Relaxed structures: Rh

In pure Rh, one Rh atom in 27 was replaced by Al or Si. All runs used one cell of 27 atoms, in which the atoms and the lattice relaxed.

Rh (Fm-3m), relaxed in HSEsol:
{"group": "Fm-3m", "cell": {"a": 3.749}, "sites": [["Rh", "4a", 0, 0, 0]]}

Al substituting for Rh in Rh (Fm-3m), 1 in 27, relaxed in r2SCAN:
{"group": "Fm-3m", "cell": {"a": 11.397}, "sites": [["Al", "4a", 0, 0, 0], ["Rh", "24e", 0, 0, 0.3326], ["Rh", "32f", 0.167, 0.167, 0.333], ["Rh", "48h", 0, 0.1653, 0.1653]]}

Al substituting for Rh in Rh (Fm-3m), 1 in 27, relaxed in PBEsol:
{"group": "Fm-3m", "cell": {"a": 11.339}, "sites": [["Al", "4a", 0, 0, 0], ["Rh", "24e", 0, 0, 0.3326], ["Rh", "32f", 0.1669, 0.1669, 0.3331], ["Rh", "48h", 0, 0.1658, 0.1658]]}

Al substituting for Rh in Rh (Fm-3m), 1 in 27, relaxed in HSEsol:
{"group": "Fm-3m", "cell": {"a": 11.25}, "sites": [["Al", "4a", 0, 0, 0], ["Rh", "24e", 0, 0, 0.3313], ["Rh", "32f", 0.1672, 0.1672, 0.3328], ["Rh", "48h", 0, 0.1647, 0.1647]]}

Al substituting for Rh in Rh (Fm-3m), 1 in 27, relaxed in HSE06:
{"group": "Fm-3m", "cell": {"a": 11.337}, "sites": [["Al", "4a", 0, 0, 0], ["Rh", "24e", 0, 0, 0.3313], ["Rh", "32f", 0.1674, 0.1674, 0.3326], ["Rh", "48h", 0, 0.1645, 0.1645]]}

Si substituting for Rh in Rh (Fm-3m), 1 in 27, relaxed in r2SCAN:
{"group": "Fm-3m", "cell": {"a": 11.382}, "sites": [["Rh", "24e", 0, 0, 0.3332], ["Rh", "32f", 0.1671, 0.1671, 0.3329], ["Rh", "48h", 0, 0.1643, 0.1643], ["Si", "4a", 0, 0, 0]]}

Si substituting for Rh in Rh (Fm-3m), 1 in 27, relaxed in PBEsol:
{"group": "Fm-3m", "cell": {"a": 11.324}, "sites": [["Rh", "24e", 0, 0, 0.3331], ["Rh", "32f", 0.1671, 0.1671, 0.3329], ["Rh", "48h", 0, 0.1648, 0.1648], ["Si", "4a", 0, 0, 0]]}

Si substituting for Rh in Rh (Fm-3m), 1 in 27, relaxed in HSEsol:
{"group": "Fm-3m", "cell": {"a": 11.235}, "sites": [["Rh", "24e", 0, 0, 0.3329], ["Rh", "32f", 0.1676, 0.1676, 0.3324], ["Rh", "48h", 0, 0.1636, 0.1636], ["Si", "4a", 0, 0, 0]]}

Si substituting for Rh in Rh (Fm-3m), 1 in 27, relaxed in HSE06:
{"group": "Fm-3m", "cell": {"a": 11.322}, "sites": [["Rh", "24e", 0, 0, 0.333], ["Rh", "32f", 0.1678, 0.1678, 0.3322], ["Rh", "48h", 0, 0.1633, 0.1633], ["Si", "4a", 0, 0, 0]]}
